Relaxed structures: LaAu

The outermost plane of La on both faces of a (110) film of LaAu was replaced by Sc, Y or Ce. The film has 8 atoms in its cell. They relaxed, at the in-plane lattice that an earlier step gave it.

A (110) film of LaAu, about 10 Å thick, relaxed in PBEsol (VASP):
8
Lattice="3.7152 0 0 0 5.2541 0 0 0 20.8761" pbc="T T F"
La 1.858 0 6.404
Au 0 2.627 6.84
Au 0 0 8.805
La 1.858 2.627 9.284
La 1.858 0 11.592
Au 0 2.627 12.071
Au 0 0 14.036
La 1.858 2.627 14.472

A (110) film of LaAu, about 10 Å thick, with Sc for the outermost La, relaxed in PBEsol (VASP):
8
Lattice="3.7152 0 0 0 5.2541 0 0 0 21.0685" pbc="T T F"
Sc 1.858 0 6.891
Au 0 2.627 6.993
Au 0 0 8.881
La 1.858 2.627 9.345
La 1.858 0 11.724
Au 0 2.627 12.187
Au 0 0 14.076
Sc 1.858 2.627 14.178

A (110) film of LaAu, about 10 Å thick, with Y for the outermost La, relaxed in PBEsol (VASP):
8
Lattice="3.7152 0 0 0 5.2541 0 0 0 21.0685" pbc="T T F"
Y 1.858 0 6.69
Au 0 2.627 6.927
Au 0 0 8.918
La 1.858 2.627 9.331
La 1.858 0 11.737
Au 0 2.627 12.151
Au 0 0 14.141
Y 1.858 2.627 14.378
